Relaxed structures: SnGe

Biaxial strain was applied to SnGe in the (001) plane. Positive strain is tensile. The atoms and the rest of the lattice relaxed, so that the only stress is the imposed one.

SnGe (F-43m), -3% biaxial strain in the (001) plane, relaxed in r2SCAN (VASP):
{"group": "I-4m2", "cell": {"a": 4.203, "c": 6.281}, "sites": [["Ge", "2c", 0, 0.5, 0.25], ["Sn", "2b", 0, 0, 0.5]]}

SnGe (F-43m), -3% biaxial strain in the (001) plane, relaxed in WC (GPAW):
{"group": "I-4m2", "cell": {"a": 4.193, "c": 6.288}, "sites": [["Ge", "2c", 0, 0.5, 0.25], ["Sn", "2b", 0, 0, 0.5]]}

SnGe (F-43m), -1.5% biaxial strain in the (001) plane, relaxed in r2SCAN (VASP):
{"group": "I-4m2", "cell": {"a": 4.268, "c": 6.205}, "sites": [["Ge", "2c", 0, 0.5, 0.25], ["Sn", "2b", 0, 0, 0.5]]}

SnGe (F-43m), -1.5% biaxial strain in the (001) plane, relaxed in WC (GPAW):
{"group": "I-4m2", "cell": {"a": 4.258, "c": 6.2}, "sites": [["Ge", "2c", 0, 0.5, 0.25], ["Sn", "2b", 0, 0, 0.5]]}

SnGe (F-43m), +1.5% biaxial strain in the (001) plane, relaxed in r2SCAN (VASP):
{"group": "I-4m2", "cell": {"a": 4.398, "c": 6.048}, "sites": [["Ge", "2c", 0, 0.5, 0.25], ["Sn", "2b", 0, 0, 0.5]]}

SnGe (F-43m), +1.5% biaxial strain in the (001) plane, relaxed in WC (GPAW):
{"group": "I-4m2", "cell": {"a": 4.387, "c": 6.026}, "sites": [["Ge", "2c", 0, 0.5, 0.25], ["Sn", "2b", 0, 0, 0.5]]}

SnGe (F-43m), +3% biaxial strain in the (001) plane, relaxed in r2SCAN (VASP):
{"group": "I-4m2", "cell": {"a": 4.463, "c": 5.969}, "sites": [["Ge", "2c", 0, 0.5, 0.25], ["Sn", "2b", 0, 0, 0.5]]}

SnGe (F-43m), +3% biaxial strain in the (001) plane, relaxed in WC (GPAW):
{"group": "I-4m2", "cell": {"a": 4.452, "c": 5.937}, "sites": [["Ge", "2c", 0, 0.5, 0.25], ["Sn", "2b", 0, 0, 0.5]]}

SnGe (F-43m), +3% biaxial strain in the (001) plane, other dimensions held, relaxed in r2SCAN (VASP):
{"group": "I-4m2", "cell": {"a": 4.463, "c": 6.127}, "sites": [["Ge", "2c", 0, 0.5, 0.25], ["Sn", "2b", 0, 0, 0.5]]}

SnGe (F-43m), +3% biaxial strain in the (001) plane, other dimensions held, relaxed in WC (GPAW):
{"group": "I-4m2", "cell": {"a": 4.452, "c": 6.113}, "sites": [["Ge", "2c", 0, 0.5, 0.25], ["Sn", "2b", 0, 0, 0.5]]}
